Relaxed structures: Ge4Si

One point defect at a time was put into Ge4Si: Si vacancy; Si-on-Ge antisite (site 2 of 4); H interstitial. The perfect cell has 30 atoms. Its lattice was held, and the atoms relaxed.

A neutral Si vacancy in Ge4Si (C2/m), 30-atom cell, relaxed in LDA (GPAW):
29
Lattice="6.5441 -5.9256 -0.0021 6.5441 5.9256 -0.0021 -4.762 0 8.4089" pbc="T T T"
Ge 7.67 -3.953 0.234
Ge 7.838 0 0.174
Ge 7.67 3.953 0.234
Si 8.296 -1.955 1.497
Si 1.768 0 1.455
Si 8.296 1.955 1.497
Ge 4.135 -3.963 1.77
Ge 4.135 3.963 1.77
Ge 4.161 0 1.866
Ge 4.784 -2.006 3.121
Ge 11.2 0 3.141
Ge 4.784 2.006 3.121
Ge 0.565 0 3.542
Ge 7.176 -1.916 3.635
Ge 7.176 1.916 3.635
Ge 1.196 -1.951 4.858
Ge 1.196 1.951 4.858
Ge 7.454 0 5.247
Ge 3.641 -1.94 5.282
Ge 9.985 0 5.308
Ge 3.641 1.94 5.282
Ge 4.194 -3.954 6.547
Ge 4.585 0 6.545
Ge 4.194 3.954 6.547
Si 0.021 -2.003 6.938
Si 0.021 2.003 6.938
Ge 0.507 -4.15 7.975
Ge 0.507 4.15 7.975
Ge 0.632 0 8.145

A neutral Si-on-Ge antisite (site 2 of 4) in Ge4Si (C2/m), 30-atom cell, relaxed in LDA (GPAW):
30
Lattice="6.5441 -5.9256 -0.0021 6.5441 5.9256 -0.0021 -4.762 0 8.4089" pbc="T T T"
Ge 7.747 -3.95 0.244
Ge 7.738 0.003 0.234
Ge 7.738 3.947 0.234
Si 8.32 -1.97 1.469
Si 1.776 -0.005 1.471
Si 8.305 1.975 1.474
Ge 4.12 -3.95 1.864
Ge 4.128 0.002 1.875
Ge 4.128 3.948 1.875
Ge 4.752 -1.98 3.139
Ge 11.296 0.005 3.137
Ge 4.73 1.975 3.17
Ge 7.155 -1.978 3.553
Ge 0.611 0.003 3.555
Ge 7.138 1.975 3.559
Ge 1.179 -1.974 4.854
Ge 7.723 -0.001 4.852
Ge 1.218 1.975 4.854
Ge 3.579 -1.97 5.269
Ge -2.965 -0.006 5.271
Si 3.578 1.975 5.268
Ge 4.205 -3.95 6.537
Ge 4.191 0.03 6.52
Ge 4.191 3.92 6.52
Si 0.003 -1.978 6.931
Si 6.547 0.003 6.929
Si 0.019 1.975 6.925
Ge 0.588 -3.95 8.162
Ge 0.579 0.001 8.164
Ge 0.579 3.95 8.164

A neutral H interstitial in Ge4Si (C2/m), 30-atom cell, relaxed in LDA (GPAW):
31
Lattice="6.5441 -5.9256 -0.0021 6.5441 5.9256 -0.0021 -4.762 0 8.4089" pbc="T T T"
Ge 7.724 -3.95 0.25
Ge 7.77 -0.094 0.2
Ge 7.77 4.044 0.2
H 6.284 1.975 1.093
Si 7.86 1.975 1.386
Si 8.356 -2.01 1.481
Si 1.812 0.034 1.483
Ge 3.901 -3.95 1.809
Ge 4.166 0.016 1.887
Ge 4.166 3.934 1.887
Ge 4.728 -2.027 3.082
Ge 11.272 0.052 3.08
Ge 4.781 1.975 3.189
Ge 7.132 -1.976 3.541
Ge 0.588 0.001 3.543
Ge 7.165 1.975 3.662
Ge 1.211 -1.952 4.881
Ge 7.755 -0.023 4.878
Ge 1.145 1.975 4.852
Ge 3.612 -1.977 5.249
Ge -2.932 0.002 5.251
Ge 3.536 1.975 5.276
Ge 4.227 -0.002 6.509
Ge 4.227 3.952 6.509
Ge 4.209 -3.95 6.55
Si 0.016 -1.987 6.941
Si 6.56 0.012 6.939
Si 0.023 1.975 6.963
Ge 0.554 -3.95 8.199
Ge 0.606 -0.023 8.163
Ge 0.606 3.973 8.163
